Computed properties of Pb2Ta2O7 (C2/m)

This crystal was built from Ca2Ta2O7 (C2/m) by replacing Ca by Pb.

The geometry is from HSE06 (VASP, 520 eV cutoff) under symmetry constraints. Values from r2SCAN (VASP) and the machine-learned potential MACE-MPA-0 follow a separate relaxation.

Computing times, on virtual CPUs of a shared AMD EPYC server
Method | k-points | One run
HSE06 (VASP) | 3×3×3 | 15 min on 16 CPUs
r2SCAN (VASP) | 5×5×5 | 3.5 min on 4 CPUs
SCAN (VASP) | 5×5×5 | 6.3 min on 2 CPUs
M05-2X (VASP) | 3×3×3 | 9.2 min on 16 CPUs
HSE06+BSE (VASP) | 4×4×4 | 42 min on 16 CPUs
MACE-MPA-0 | n/a | under 1 s on 1 CPU
One run is the wall time to compute the 11-atom cell from scratch, at fixed geometry with those k-points, plus any analysis of its bands, orbitals and charges, which differs between methods. Semilocal runs correct the energies, forces and stresses of HSE06 (VASP) for a coarse k-mesh, and a single run's time leaves them out. The time of a method with +BSE in its name includes its semilocal bands and screening, but not the run whose gap it borrows.

Spin-orbit coupling is left out of the properties listed below, though the crystal holds Pb. The HSE06 k-mesh is coarse, which can put its gap about 0.05 eV off.

data_Pb2Ta2O7
_symmetry_space_group_name_H-M 'C2/m'
_symmetry_Int_Tables_number 12
_cell_length_a 6.639
_cell_length_b 10.362
_cell_length_c 5.971
_cell_angle_alpha 90
_cell_angle_beta 102.43
_cell_angle_gamma 90
loop_
_atom_site_label
_atom_site_fract_x
_atom_site_fract_y
_atom_site_fract_z
O1 0 0 0.5
O2 0.5613 0 0.3158
O3 0.213 0.1492 0.2135
Pb1 0 0.3135 0
Ta1 0.2524 0 0.3876

Ta has 5 O at 1.85 to 2.18 Å; Pb has 6 O at 2.40 to 2.67 Å.

Property | Method and value
Band gap (eV) | HSE06 gives 4.13, r2SCAN gives 3.31
Formation energy (eV/atom) | HSE06 gives −2.281, r2SCAN gives −2.416, MACE-MPA-0 gives −2.384
Volume per atom (Å³) | HSE06 gives 18.23, r2SCAN gives 18.23, MACE-MPA-0 gives 18.97
Harmonic-mean electron mass (m_e) | r2SCAN gives 1.055
Harmonic-mean hole mass (m_e) | r2SCAN gives 0.75

In HSE06 the gap is indirect. M05-2X typically makes a semiconductor's gap 2.1 eV too wide. The hybrid M05-2X in the program VASP disagrees on the band gap, giving 6.99 eV. Excitons were added by the Bethe-Salpeter equation (HSE06+BSE, in VASP), on PBEsol bands moved rigidly to the gap of HSE06. The equation's k-mesh and limited bands can put its refractive index 5% off, or 10% near the absorption edge. HSE06's gap is often 1 to 3 eV too narrow in a wide-gap crystal, and about 1 eV in a thin film, which puts the excitons too low by as much, and an index up to 15% too high. In HSE06+BSE, the mean refractive index at 589 nm is 2.35.

At 0 K, MACE-MPA-0 finds it unstable against strain.